Relaxed structures: ZnAl2SnN4

The Zn and Al atoms of ZnAl2SnN4 were arranged in different patterns on the sites that they share. All patterns used one cell of 16 atoms with 6 of these sites, and the atoms and the lattice relaxed.

ZnAl2SnN4 (Pm), Pm order with 46% unlike pairs, relaxed in HSE06:
{"group": "Pm", "cell": {"a": 5.266, "b": 3.236, "c": 5.583, "beta": 90.01}, "sites": [["Al", "1a", 0.5067, 0, 0.6559], ["Al", "1b", 0.4993, 0.5, 0.1782], ["N", "1a", 0.3957, 0, 0.0028], ["N", "1a", 0.8607, 0, 0.6615], ["N", "1b", 0.3985, 0.5, 0.501], ["N", "1b", 0.8584, 0.5, 0.1688], ["Sn", "1a", 0.9988, 0, 0.993], ["Zn", "1b", 0.0091, 0.5, 0.5055]]}

ZnAl2SnN4 (Pm), Pm order with 46% unlike pairs, relaxed in PBEsol:
{"group": "Pm", "cell": {"a": 5.276, "b": 3.237, "c": 5.577, "beta": 90.01}, "sites": [["Al", "1a", 0.5056, 0, 0.344], ["Al", "1b", 0.4986, 0.5, 0.8217], ["N", "1a", 0.3973, 0, 0.9977], ["N", "1a", 0.861, 0, 0.3422], ["N", "1b", 0.3963, 0.5, 0.4983], ["N", "1b", 0.8583, 0.5, 0.8276], ["Sn", "1a", 0.999, 0, 0.0078], ["Zn", "1b", 0.011, 0.5, 0.4941]]}

ZnAl2SnN4 (Pm), Pm order with 46% unlike pairs, relaxed in r2SCAN:
{"group": "Pm", "cell": {"a": 5.28, "b": 3.237, "c": 5.579, "beta": 90.0}, "sites": [["Al", "1a", 0.5063, 0, 0.6559], ["Al", "1b", 0.4993, 0.5, 0.1783], ["N", "1a", 0.3969, 0, 0.0027], ["N", "1a", 0.8601, 0, 0.6595], ["N", "1b", 0.3977, 0.5, 0.5012], ["N", "1b", 0.8575, 0.5, 0.1707], ["Sn", "1a", 0.9991, 0, 0.9926], ["Zn", "1b", 0.0104, 0.5, 0.5057]]}

ZnAl2SnN4 (Pm), Pm order with 46% unlike pairs, relaxed in r2SCAN+D3(BJ):
{"group": "Pm", "cell": {"a": 5.264, "b": 3.226, "c": 5.558, "beta": 90.0}, "sites": [["Al", "1a", 0.5061, 0, 0.656], ["Al", "1b", 0.4993, 0.5, 0.1783], ["N", "1a", 0.3972, 0, 0.0026], ["N", "1a", 0.8599, 0, 0.6591], ["N", "1b", 0.3974, 0.5, 0.5014], ["N", "1b", 0.8575, 0.5, 0.171], ["Sn", "1a", 0.9992, 0, 0.9926], ["Zn", "1b", 0.0106, 0.5, 0.5056]]}

ZnAl2SnN4 (Pm), Pm order with 62% unlike pairs, relaxed in HSE06:
{"group": "Pm", "cell": {"a": 5.234, "b": 3.237, "c": 5.609, "beta": 90.14}, "sites": [["Al", "1b", 0.0126, 0.5, 0.5027], ["Al", "1b", 0.4923, 0.5, 0.1813], ["N", "1a", 0.3991, 0, 0.0186], ["N", "1a", 0.8954, 0, 0.6495], ["N", "1b", 0.3619, 0.5, 0.4825], ["N", "1b", 0.8628, 0.5, 0.1839], ["Sn", "1a", 0.0073, 0, 0.997], ["Zn", "1a", 0.4958, 0, 0.6511]]}

ZnAl2SnN4 (Pm), Pm order with 62% unlike pairs, relaxed in PBEsol:
{"group": "Pm", "cell": {"a": 5.246, "b": 3.24, "c": 5.599, "beta": 90.07}, "sites": [["Al", "1b", 0.0122, 0.5, 0.5031], ["Al", "1b", 0.4926, 0.5, 0.1814], ["N", "1a", 0.4013, 0, 0.0167], ["N", "1a", 0.8913, 0, 0.6477], ["N", "1b", 0.3627, 0.5, 0.4855], ["N", "1b", 0.862, 0.5, 0.1849], ["Sn", "1a", 0.0085, 0, 0.9958], ["Zn", "1a", 0.4967, 0, 0.6516]]}

ZnAl2SnN4 (Pm), Pm order with 62% unlike pairs, relaxed in r2SCAN:
{"group": "Pm", "cell": {"a": 5.244, "b": 3.238, "c": 5.61, "beta": 90.1}, "sites": [["Al", "1b", 0.0124, 0.5, 0.5027], ["Al", "1b", 0.4928, 0.5, 0.1816], ["N", "1a", 0.4005, 0, 0.0183], ["N", "1a", 0.8938, 0, 0.6481], ["N", "1b", 0.3618, 0.5, 0.4834], ["N", "1b", 0.862, 0.5, 0.1851], ["Sn", "1a", 0.0077, 0, 0.9962], ["Zn", "1a", 0.4962, 0, 0.6513]]}

ZnAl2SnN4 (Pm), Pm order with 62% unlike pairs, relaxed in r2SCAN+D3(BJ):
{"group": "Pm", "cell": {"a": 5.226, "b": 3.228, "c": 5.59, "beta": 90.08}, "sites": [["Al", "1b", 0.012, 0.5, 0.5026], ["Al", "1b", 0.4929, 0.5, 0.1816], ["N", "1a", 0.401, 0, 0.018], ["N", "1a", 0.8933, 0, 0.6479], ["N", "1b", 0.3617, 0.5, 0.4837], ["N", "1b", 0.862, 0.5, 0.1852], ["Sn", "1a", 0.0079, 0, 0.9961], ["Zn", "1a", 0.4964, 0, 0.6515]]}

ZnAl2SnN4 (P1), relaxed in PBEsol:
16
Lattice="-5.2163 3.2371 -0.007 5.228 3.2563 0.001 -0.0101 -3.2415 -5.5953" pbc="T T T"
N 3.101 -0.061 -5.556
Sn -0.06 0.016 -5.572
Sn 5.17 0.016 -5.565
Zn -2.599 0.02 -3.667
Al 2.654 -0.018 -3.666
N 0.676 -0.008 -3.615
N 0.581 3.267 -3.624
N -1.866 1.69 -2.869
Al -0.029 1.641 -2.822
N 3.271 1.556 -2.77
Al 5.156 1.628 -2.805
Zn -2.576 1.624 -1.026
N 0.711 1.625 -1.034
Al 2.656 1.618 -0.984
N 0.617 4.88 -1.049
N -2.076 3.307 -0.039

ZnAl2SnN4 (P1), relaxed in r2SCAN:
16
Lattice="-5.213 3.2382 -0.0074 5.2257 3.259 -0.0032 -0.0086 -3.2394 -5.5963" pbc="T T T"
N 3.104 -0.064 -5.557
Sn -0.054 0.021 -5.576
Sn 5.172 0.022 -5.573
Zn -2.594 0.023 -3.668
Al 2.654 -0.017 -3.667
N 0.674 -0.007 -3.617
N 0.574 3.272 -3.631
N -1.858 1.699 -2.871
Al -0.026 1.647 -2.824
N 3.273 1.553 -2.769
Al 5.154 1.629 -2.808
N 0.607 4.883 -1.054
Zn -2.575 1.624 -1.026
N 0.709 1.627 -1.037
Al 2.653 1.619 -0.987
N -2.068 3.316 -0.046

ZnAl2SnN4 (P1), relaxed in r2SCAN+D3(BJ):
16
Lattice="-5.1935 3.2274 -0.0078 5.2066 3.2487 -0.003 -0.0091 -3.2287 -5.5783" pbc="T T T"
Sn -0.055 0.022 -5.557
Sn 5.155 0.024 -5.556
N 3.091 -0.063 -5.539
Zn -2.585 0.021 -3.656
Al 2.644 -0.016 -3.656
N 0.672 -0.006 -3.604
N 0.573 3.261 -3.619
N -1.852 1.692 -2.861
N 3.261 1.549 -2.761
Al -0.025 1.641 -2.816
Al 5.136 1.625 -2.799
N 0.606 4.867 -1.051
Zn -2.566 1.617 -1.023
N 0.707 1.623 -1.035
Al 2.643 1.615 -0.984
N -2.065 3.305 -0.045

ZnAl2SnN4 (Cm), relaxed in PBEsol:
{"group": "Cm", "cell": {"a": 10.465, "b": 6.475, "c": 7.657, "beta": 133.06}, "sites": [["Al", "2a", 0.0023, 0, 0.5056], ["Al", "2a", 0.0846, 0.5, 0.1731], ["Al", "4b", 0.328, 0.2482, 0.6572], ["N", "2a", 0.1906, 0, 0.5201], ["N", "2a", 0.2015, 0.5, 0.5], ["N", "2a", 0.2754, 0.5, 0.1819], ["N", "2a", 0.2774, 0, 0.1787], ["N", "4b", 0.0084, 0.2413, 0.6526], ["N", "4b", 0.4457, 0.2386, 0.991], ["Sn", "4b", 0.2494, 0.2466, 0.9931], ["Zn", "2a", 0.0114, 0.5, 0.5059], ["Zn", "2a", 0.0876, 0, 0.1803]]}

ZnAl2SnN4 (Cm), relaxed in r2SCAN:
{"group": "Cm", "cell": {"a": 10.463, "b": 6.479, "c": 7.659, "beta": 133.05}, "sites": [["Al", "2a", 0.4119, 0.5, 0.827], ["Al", "2a", 0.4963, 0.5, 0.494], ["Al", "4b", 0.1708, 0.2483, 0.3427], ["N", "2a", 0.0937, 0, 0.8179], ["N", "2a", 0.1003, 0.5, 0.8232], ["N", "2a", 0.1699, 0, 0.479], ["N", "2a", 0.2019, 0.5, 0.5004], ["N", "4b", 0.3551, 0.2598, 0.3466], ["N", "4b", 0.4549, 0.2624, 0.0096], ["Sn", "4b", 0.2562, 0.2532, 0.0067], ["Zn", "2a", 0.005, 0.5, 0.4944], ["Zn", "2a", 0.4075, 0, 0.8196]]}

ZnAl2SnN4 (Cm), relaxed in r2SCAN+D3(BJ):
{"group": "Cm", "cell": {"a": 10.427, "b": 6.458, "c": 7.633, "beta": 133.05}, "sites": [["Al", "2a", 0.4119, 0.5, 0.8269], ["Al", "2a", 0.4963, 0.5, 0.4942], ["Al", "4b", 0.1708, 0.2483, 0.3428], ["N", "2a", 0.0936, 0, 0.8178], ["N", "2a", 0.1, 0.5, 0.8228], ["N", "2a", 0.1699, 0, 0.4791], ["N", "2a", 0.2019, 0.5, 0.5003], ["N", "4b", 0.3553, 0.2597, 0.3469], ["N", "4b", 0.455, 0.2623, 0.0096], ["Sn", "4b", 0.2562, 0.2532, 0.0067], ["Zn", "2a", 0.0049, 0.5, 0.4941], ["Zn", "2a", 0.4073, 0, 0.8195]]}
